Computed properties of Li3VSe4 (P-43m)

The starting structure is a calculated one, made by putting other elements into a structure from the Materials Project or the Crystallography Open Database and relaxing it with the learned potential PET-OMat.

Method
The geometry is from r2SCAN (VASP, 520 eV cutoff) under symmetry constraints. Values from the hybrid HSE06 (VASP) follow a separate relaxation.

Computing times, on virtual CPUs of a shared Intel Xeon server
Method | k-points | One run
r2SCAN (VASP) | 4×4×4 | not given
rSCAN (GPAW) | 4×4×4 | 2.6 min on 2 CPUs
M11-L (VASP) | 4×4×4 | not given
DD-RSH-CAM (VASP) | 3×3×3 | not given
HSE06 (VASP) | 3×3×3 | not given
One run is the wall time to compute the 8-atom cell from scratch, at fixed geometry with those k-points, plus any analysis of its bands, orbitals and charges, which differs between methods. One run of DD-RSH-CAM (VASP) leaves out the run for its permittivity. Semilocal runs correct the energies, forces and stresses of HSE06 (VASP) for a coarse k-mesh, and a single run's time leaves them out.

For the thermal conductivity, force constants were fitted to randomly displaced supercells, with k-meshes of their own, for the phonons' Boltzmann equation with three-phonon, four-phonon and isotope scattering. The crystal is perfect, ordered and at its 0 K volume, and conduction and scattering by electrons are left out. With r2SCAN or PBEsol, half of about 90 measured crystals came within a fifth and nine in ten within a factor of 2, not counting the softest and most anharmonic, for which no value is given. Heat that tunnels between modes is added, by Wigner's formula. Where no program gave Born charges under r2SCAN, PBEsol's were used, which in eleven tests changed a value by up to 4%. A learned potential lacks long-range dipole forces, and is typically 10 to 25% from DFT. The HSE06 k-mesh is coarse, which can put its gap about 0.05 eV off.

Structure
data_Li3VSe4
_symmetry_space_group_name_H-M 'P-43m'
_symmetry_Int_Tables_number 215
_cell_length_a 6.152
_cell_length_b 6.152
_cell_length_c 6.152
_cell_angle_alpha 90
_cell_angle_beta 90
_cell_angle_gamma 90
loop_
_atom_site_label
_atom_site_fract_x
_atom_site_fract_y
_atom_site_fract_z
Li1 0 0.5 0.5
V1 0.5 0.5 0.5
Se1 0.2859 0.2859 0.2859

Properties
Method | Band gap (eV) | Formation energy (eV/atom) | Volume per atom (Å³) | Mean lattice thermal conductivity at 300 K (W/(m K))
r2SCAN | 1.74 | −1.131 | 29.10 | 1.14
HSE06 | 2.55 | −1.104 | 29.76 | n/a

In r2SCAN the gap is indirect; the valence edge is mainly Se p; the conduction edge is mainly V d. The hybrid DD-RSH-CAM in the program VASP disagrees on the band gap, giving 3.95 eV. PBEsol in the program VASP disagrees on the mean lattice thermal conductivity at 300 K, giving 0.72 W/(m K).

Stability
At 0 K, PBEsol in the program VASP finds no imaginary vibration at the zone centre.